Tetragonal Fe4RbKSe4 from first principles

Fe4RbKSe4 was modelled from Fe2TlSe2 (I4/mmm) by replacing Tl by K, then making a 2 + 2 superlattice of K and Rb (001) planes.

Method
We optimised the atoms and lattice with plane-wave PBEsol in VASP, keeping the symmetry. We then ran the hybrid HSE06 (VASP) on the result. For comparison we relaxed it with the machine-learned potential PET-OMat-S.

Computing times, on virtual CPUs of a shared Intel Xeon server
Method | k-points | One run
PBEsol (VASP) | 9×9×1 | not given
r2SCAN (VASP) | 9×9×1 | not given
HSE06 (VASP) | 5×5×1 | not given
PET-OMat-S | n/a | under 1 s on 1 CPU
PBEsol+DMFT (w2dynamics) | 10×10×1 | 32 min on 16 CPUs
One run is the wall time to compute the 20-atom cell from scratch, at fixed geometry with those k-points, plus any analysis of its bands, orbitals and charges, which differs between methods. DMFT's k-points and times are for primitive cells, which can have fewer atoms, and one run covers its bands and all the iterations of its loop.

The density of states is a broadened average over interpolated bands, and can be 20% or more from the value at the Fermi level itself. The spins were started parallel, and another order may lie lower. The k-mesh alone can make changes of about 3% in the density of states, so its trend here is hardly resolved.

Structure
The crystal is tetragonal (P4/nmm). Its primitive cell in POSCAR format:
Fe4RbKSe4
1.0
3.6971 0 0
0 3.6971 0
0 0 29.7163
Fe Se Rb K
8 8 2 2
Direct
0 0.5 0.125
0 0.5 0.625
0.5 0 0.3797
0.5 0 0.8703
0.5 0 0.125
0.5 0 0.625
0 0.5 0.3797
0 0.5 0.8703
0 0 0.1787
0 0 0.679
0.5 0.5 0.4336
0.5 0.5 0.924
0.5 0.5 0.0713
0.5 0.5 0.571
0 0 0.326
0 0 0.8164
0 0 0.9976
0.5 0.5 0.2524
0 0 0.5024
0.5 0.5 0.7476

Properties
Property | Method and value
Formation energy (eV/atom) | PBEsol gives −0.480, PET-OMat-S gives −0.461
Spin moment per atom (μB) | PBEsol gives 1.15, HSE06 gives 1.40
Volume per atom (Å³) | PBEsol gives 20.31, PET-OMat-S gives 21.59
Bulk modulus (GPa) | PET-OMat-S gives 22
Density of states within 0.4 eV of E_F (states/eV per atom) | PBEsol gives 0.65

It has no band gap in PBEsol, and the states at the Fermi level are mainly Fe d and Se p. Dynamical mean-field theory (PBEsol+DMFT in w2dynamics; U = 6.6 eV and J = 0.82 eV on Fe d; a static U of 3 eV on Se p) describes the paramagnet at 600 K. Such results depend on U and J, and some true Mott insulators stay metals. The paramagnet is a bad metal, in which d electrons of Fe scatter too strongly to form quasiparticles, so it has no mass enhancement. It has unscreened d moments of up to 2.7 μB.

Stability
At 0 K, PET-OMat-S finds no imaginary vibration in a supercell of 80 atoms.